Crystal record: MgAg (R-3m)

MgAg was derived from MgAg (P3m1; itself made from Ag by substitution) by relaxing it anew from the CuPt type structure.

Structure relaxed by PBEsol in the program VASP. Also run on that structure: LAK (VASP). Relaxed separately: the machine-learned potential SevenNet-0.

Computing times, on virtual CPUs of a shared server
Method | k-points | Work | Runs | Total CPU time
PBEsol (VASP) | 13×13×1 to 15×15×15 | 3 cells of 2 to 12 atoms, relaxed | 13 | 9.7 min
LAK (VASP) | 13×13×1 to 15×15×15 | 3 cells of 2 to 12 atoms, fixed geometry | 7 | 54 min
SevenNet-0 | n/a | 3 cells of 2 to 12 atoms, relaxed, some with phonons and elastic constants | 110 | 0.8 min
This crystal was computed as one of a series. A total includes any relaxation, mostly from another method's geometry, and further runs for band edges, spin states, other properties or references, whose cells and meshes can differ.

The Fermi velocity is from interpolated bands, which at times puts it 10 to 20% too low. The density of states is a broadened average over interpolated bands, and can be 20% or more from the value at the Fermi level itself.

The crystal is trigonal (R-3m). Its primitive cell in fractional coordinates:
a, b, c = 3.024, 3.024, 4.897 Å; α, β, γ = 72.02°, 107.98°, 120°
Mg 0 0 0
Ag 0.5 0.5 0.5

Property | PBEsol | SevenNet-0 | LAK
Formation energy (eV/atom) | −0.117 | −0.145 | n/a
Volume per atom (Å³) | 18.11 | 19.03 | n/a
Bulk modulus (GPa) | n/a | 54 | n/a
Density of states at E_F (states/eV per atom) | 0.30 | n/a | 0.27
Mean Fermi velocity (10⁵ m/s) | 11.7 | n/a | 12.7

It has no band gap in PBEsol.

A sample of this composition has been made, with a cell that fits Pm-3m (quoted by Chang et al., 1967).

At 0 K, SevenNet-0 finds no imaginary vibration in a supercell of 64 atoms. In PBEsol another structure, of space group Pm-3m, lies 133 meV/atom lower.